Relaxed structures: Au2AgIn

In Au2AgIn, every Ag atom was replaced by Ni or Pd. Each began in the structure of Au2AgIn, and the atoms and the lattice relaxed within its symmetry.

Au2AgIn (I-4m2), relaxed in r2SCAN+rVV10 (our DFT code):
{"group": "I-4m2", "cell": {"a": 4.093, "c": 8.596}, "sites": [["Ag", "2b", 0, 0, 0.5], ["Au", "2a", 0, 0, 0], ["Au", "2d", 0, 0.5, 0.75], ["In", "2c", 0, 0.5, 0.25]]}

Au2AgIn (I-4m2), relaxed in WC (SIESTA):
{"group": "I-4m2", "cell": {"a": 4.106, "c": 8.581}, "sites": [["Ag", "2b", 0, 0, 0.5], ["Au", "2a", 0, 0, 0], ["Au", "2d", 0, 0.5, 0.75], ["In", "2c", 0, 0.5, 0.25]]}

Au2NiIn (I-4m2), relaxed in PBEsol (our DFT code):
{"group": "I-4m2", "cell": {"a": 4.001, "c": 8.038}, "sites": [["Au", "2a", 0, 0, 0], ["Au", "2d", 0, 0.5, 0.75], ["In", "2c", 0, 0.5, 0.25], ["Ni", "2b", 0, 0, 0.5]]}

Au2NiIn (I-4m2), relaxed in r2SCAN+rVV10 (our DFT code):
{"group": "I-4m2", "cell": {"a": 3.999, "c": 8.087}, "sites": [["Au", "2a", 0, 0, 0], ["Au", "2d", 0, 0.5, 0.75], ["In", "2c", 0, 0.5, 0.25], ["Ni", "2b", 0, 0, 0.5]]}

Au2NiIn (I-4m2), relaxed in WC (SIESTA):
{"group": "I-4m2", "cell": {"a": 4.031, "c": 8.047}, "sites": [["Au", "2a", 0, 0, 0], ["Au", "2d", 0, 0.5, 0.75], ["In", "2c", 0, 0.5, 0.25], ["Ni", "2b", 0, 0, 0.5]]}

Au2PdIn (I-4m2), relaxed in PBEsol (our DFT code) (doubtful: two programs disagree under PBEsol):
{"group": "I-4m2", "cell": {"a": 4.089, "c": 8.156}, "sites": [["Au", "2a", 0, 0, 0], ["Au", "2d", 0, 0.5, 0.75], ["In", "2c", 0, 0.5, 0.25], ["Pd", "2b", 0, 0, 0.5]]}

Au2PdIn (I-4m2), relaxed in r2SCAN+rVV10 (our DFT code):
{"group": "I-4m2", "cell": {"a": 4.126, "c": 8.077}, "sites": [["Au", "2a", 0, 0, 0], ["Au", "2d", 0, 0.5, 0.75], ["In", "2c", 0, 0.5, 0.25], ["Pd", "2b", 0, 0, 0.5]]}

Au2PdIn (I-4m2), relaxed in WC (SIESTA):
{"group": "I-4m2", "cell": {"a": 4.126, "c": 8.145}, "sites": [["Au", "2a", 0, 0, 0], ["Au", "2d", 0, 0.5, 0.75], ["In", "2c", 0, 0.5, 0.25], ["Pd", "2b", 0, 0, 0.5]]}

Au2NiIn (I-4m2), held on the lattice of Au2AgIn, spin-polarized, relaxed in r2SCAN (our DFT code):
{"group": "I-4m2", "cell": {"a": 4.113, "c": 8.677}, "sites": [["Au", "2a", 0, 0, 0], ["Au", "2d", 0, 0.5, 0.75], ["In", "2c", 0, 0.5, 0.25], ["Ni", "2b", 0, 0, 0.5]]}

Au2NiIn (I-4m2), held on the lattice of Au2AgIn, spin-polarized, relaxed in PBEsol (our DFT code):
{"group": "I-4m2", "cell": {"a": 4.082, "c": 8.556}, "sites": [["Au", "2a", 0, 0, 0], ["Au", "2d", 0, 0.5, 0.75], ["In", "2c", 0, 0.5, 0.25], ["Ni", "2b", 0, 0, 0.5]]}

Au2NiIn (I-4m2), held on the lattice of Au2AgIn, spin-polarized, relaxed in r2SCAN+rVV10 (our DFT code):
{"group": "I-4m2", "cell": {"a": 4.093, "c": 8.596}, "sites": [["Au", "2a", 0, 0, 0], ["Au", "2d", 0, 0.5, 0.75], ["In", "2c", 0, 0.5, 0.25], ["Ni", "2b", 0, 0, 0.5]]}

Au2NiIn (I-4m2), held on the lattice of Au2AgIn, spin-polarized, relaxed in WC (SIESTA):
{"group": "I-4m2", "cell": {"a": 4.106, "c": 8.581}, "sites": [["Au", "2a", 0, 0, 0], ["Au", "2d", 0, 0.5, 0.75], ["In", "2c", 0, 0.5, 0.25], ["Ni", "2b", 0, 0, 0.5]]}
